Relaxed structures: RhPd14Ag

One point defect at a time was put into RhPd14Ag: Rh-on-Pd antisite (site 3 of 7); Ag-on-Pd antisite (site 3 of 7). The perfect cell has 48 atoms. Its lattice was held, and the atoms relaxed.

RhPd14Ag (Amm2), spin-polarized, relaxed in r2SCAN:
{"group": "Amm2", "cell": {"a": 9.09, "b": 5.531, "c": 9.589}, "sites": [["Ag", "2a", 0, 0, 0.5015], ["Pd", "2b", 0.5, 0, 0.3329], ["Pd", "2b", 0.5, 0, 0.8335], ["Pd", "4c", 0.247, 0, 0.1661], ["Pd", "4c", 0.2523, 0, 0.6674], ["Pd", "4d", 0, 0.2496, 0.7509], ["Pd", "4e", 0.5, 0.2497, 0.0834], ["Pd", "8f", 0.2488, 0.2478, 0.9172], ["Rh", "2a", 0, 0, 0.0012]]}

RhPd14Ag (Amm2), spin-polarized, relaxed in PBEsol:
{"group": "Amm2", "cell": {"a": 8.996, "b": 5.492, "c": 9.469}, "sites": [["Ag", "2a", 0, 0, 0.5003], ["Pd", "2b", 0.5, 0, 0.1654], ["Pd", "2b", 0.5, 0, 0.6656], ["Pd", "4c", 0.2476, 0, 0.8337], ["Pd", "4c", 0.2518, 0, 0.3325], ["Pd", "4d", 0, 0.2492, 0.2506], ["Pd", "4e", 0.5, 0.2499, 0.9154], ["Pd", "8f", 0.2491, 0.2479, 0.0827], ["Rh", "2a", 0, 0, 0.9999]]}

A neutral Rh-on-Pd antisite (site 3 of 7) in RhPd14Ag (Amm2), 48-atom cell, spin-polarized, relaxed in r2SCAN:
48
Lattice="9.0901 0 0 0 0 9.5886 0 -8.2971 4.7943" pbc="T T T"
Rh 0.022 0 0.013
Pd 4.529 -1.374 0.805
Pd 6.797 -2.762 1.609
Pd 2.293 -2.746 1.601
Rh 2.227 0 1.578
Pd 6.845 0 1.596
Pd 0.003 -4.144 2.404
Pd 0.018 -1.379 2.406
Pd 4.548 -2.77 3.202
Pd 4.538 0 3.193
Pd 2.267 -6.928 4.007
Pd 6.828 -6.928 4.006
Pd 2.262 -4.133 3.996
Pd 6.827 -4.139 4.003
Pd 2.263 -1.385 3.985
Pd 6.828 -1.395 4.001
Ag 9.089 -5.53 4.808
Rh 0.001 -2.765 4.803
Ag 9.088 0 4.814
Pd 4.529 -6.924 5.6
Pd 4.54 -4.151 5.597
Pd 4.541 -1.386 5.592
Pd 2.293 -5.552 6.395
Pd 6.797 -5.535 6.403
Pd 2.243 -2.769 6.383
Pd 6.845 -2.766 6.388
Pd 2.294 0 6.399
Pd 6.797 0 6.402
Pd 0.018 -6.918 7.201
Pd 0.003 -4.153 7.199
Pd 0.003 -1.382 7.202
Pd 4.548 -5.528 7.996
Pd 4.543 -2.763 7.987
Pd 4.549 0 7.988
Pd 2.263 -6.912 8.779
Pd 6.828 -6.902 8.795
Pd 2.262 -4.164 8.79
Pd 6.827 -4.159 8.798
Pd 2.267 -1.369 8.801
Pd 6.828 -1.369 8.8
Rh 0.001 -5.533 9.598
Ag 9.089 -2.767 9.602
Pd 4.541 -6.911 10.386
Pd 4.54 -4.146 10.391
Pd 2.243 -5.528 11.178
Pd 6.845 -5.532 11.183
Pd 0.003 -6.915 11.997
Pd 4.543 -5.534 12.782

A neutral Rh-on-Pd antisite (site 3 of 7) in RhPd14Ag (Amm2), 48-atom cell, spin-polarized, relaxed in PBEsol:
48
Lattice="8.9958 0 0 0 0 9.4686 0 -8.2382 4.7343" pbc="T T T"
Rh 0.039 0 0.021
Pd 4.488 -1.364 0.806
Pd 2.264 -2.734 1.582
Pd 6.731 -2.743 1.589
Rh 2.209 0 1.555
Pd 6.768 0 1.577
Pd 0.012 -1.372 2.363
Pd 4.497 -5.492 3.168
Pd 4.497 -2.747 3.168
Pd 4.482 0 3.161
Pd 2.239 -4.103 3.949
Pd 2.241 -1.375 3.936
Pd 6.752 -1.384 3.949
Pd 2.246 -6.88 3.955
Pd 6.759 -6.88 3.958
Pd 6.755 -4.108 3.953
Ag -0.001 -5.491 4.732
Rh -0.001 -2.745 4.736
Ag 8.992 0 4.737
Pd 4.488 -6.875 5.541
Pd 4.497 -4.119 5.536
Pd 4.496 -1.374 5.534
Pd 2.264 -5.505 6.316
Pd 6.731 -5.495 6.323
Pd 2.227 -2.745 6.306
Pd 6.767 -2.745 6.31
Pd 2.265 0 6.318
Pd 6.73 0 6.323
Pd 0.012 -6.866 7.098
Pd 0 -4.122 7.094
Pd 0 -1.368 7.099
Pd 4.497 -5.491 7.902
Pd 4.497 -2.746 7.902
Pd 4.501 0 7.901
Pd 2.241 -6.863 8.67
Pd 6.752 -6.854 8.684
Pd 2.239 -4.135 8.683
Pd 6.755 -4.13 8.687
Pd 2.246 -1.358 8.689
Pd 6.759 -1.359 8.692
Rh -0.001 -5.493 9.47
Ag -0.001 -2.747 9.466
Pd 4.496 -6.864 10.269
Pd 4.497 -4.119 10.27
Pd 2.227 -5.493 11.04
Pd 6.767 -5.493 11.044
Pd 0 -6.87 11.833
Pd 0 -4.116 11.828

A neutral Ag-on-Pd antisite (site 3 of 7) in RhPd14Ag (Amm2), 48-atom cell, spin-polarized, relaxed in r2SCAN:
48
Lattice="9.0901 0 0 0 0 9.5886 0 -8.2971 4.7943" pbc="T T T"
Pd 2.294 -2.779 1.609
Pd 6.797 -2.769 1.603
Ag 2.267 0 1.612
Pd 6.847 0 1.59
Pd 9.089 -4.147 2.407
Pd 9.081 -1.392 2.404
Pd 4.545 -2.763 3.197
Pd 4.565 0 3.205
Pd 2.263 -4.139 4.003
Pd 6.827 -4.137 3.999
Pd 2.264 -1.404 4.018
Pd 6.833 -1.396 4.002
Ag 0.001 -5.533 4.808
Rh 9.089 -2.768 4.807
Ag 0.006 0 4.803
Pd 4.556 -6.905 5.585
Pd 4.545 -4.145 5.593
Pd 4.547 -1.385 5.596
Pd 2.294 -5.518 6.403
Pd 6.797 -5.528 6.397
Pd 2.245 -2.766 6.391
Pd 6.846 -2.766 6.385
Pd 2.293 0 6.403
Pd 6.797 0 6.396
Pd 9.081 -6.905 7.199
Pd 9.089 -4.15 7.201
Pd 9.089 -1.381 7.196
Pd 4.545 -5.534 7.992
Pd 4.545 -2.769 7.984
Pd 4.539 0 7.992
Pd 2.264 -6.893 8.812
Pd 6.833 -6.901 8.796
Pd 2.263 -4.159 8.798
Pd 6.827 -4.16 8.793
Pd 2.257 -1.374 8.791
Pd 6.823 -1.374 8.786
Rh 9.089 -5.529 9.601
Ag 0.001 -2.764 9.602
Rh 9.044 0 9.579
Pd 4.547 -6.912 10.391
Pd 4.545 -4.152 10.387
Pd 4.556 -1.392 10.379
Pd 2.245 -5.531 11.186
Pd 6.846 -5.531 11.179
Pd 9.089 -6.916 11.99
Pd 4.545 -5.529 12.778
Pd 2.257 -6.923 13.585
Pd 6.823 -6.924 13.581

A neutral Ag-on-Pd antisite (site 3 of 7) in RhPd14Ag (Amm2), 48-atom cell, spin-polarized, relaxed in PBEsol:
48
Lattice="8.9958 0 0 0 0 9.4686 0 -8.2382 4.7343" pbc="T T T"
Pd 4.507 -1.382 0.797
Pd 2.265 -2.757 1.588
Pd 6.732 -2.748 1.587
Ag 2.246 0 1.591
Pd 6.771 0 1.571
Pd 8.991 -1.382 2.36
Pd 4.495 -5.491 3.165
Pd 4.499 -2.744 3.168
Pd 4.525 0 3.181
Pd 2.234 -6.874 3.95
Pd 2.24 -4.108 3.953
Pd 6.753 -4.108 3.952
Pd 2.245 -1.393 3.966
Pd 6.762 -1.388 3.953
Ag -0.001 -5.494 4.73
Rh 0.001 -2.749 4.736
Ag 0.007 0 4.726
Pd 4.507 -6.856 5.531
Pd 4.496 -4.118 5.534
Pd 4.5 -1.373 5.537
Pd 2.265 -5.481 6.323
Pd 6.732 -5.491 6.321
Pd 2.226 -2.746 6.312
Pd 6.767 -2.748 6.307
Pd 2.266 0 6.325
Pd 6.731 0 6.318
Pd 8.991 -6.856 7.094
Pd 8.995 -4.125 7.096
Pd 8.994 -1.37 7.09
Pd 4.499 -5.494 7.902
Pd 4.495 -2.747 7.899
Pd 4.491 0 7.905
Pd 6.762 -6.85 8.688
Pd 2.245 -6.845 8.701
Pd 2.24 -4.13 8.687
Pd 6.753 -4.13 8.686
Pd 2.234 -1.365 8.684
Pd 6.747 -1.365 8.679
Rh 8.955 0 9.438
Rh 0.001 -5.489 9.47
Ag -0.001 -2.744 9.465
Pd 4.5 -6.865 10.272
Pd 4.496 -4.12 10.268
Pd 2.226 -5.492 11.046
Pd 6.767 -5.49 11.041
Pd 8.994 -6.868 11.824
Pd 8.995 -4.113 11.83
Pd 6.747 -6.873 13.413
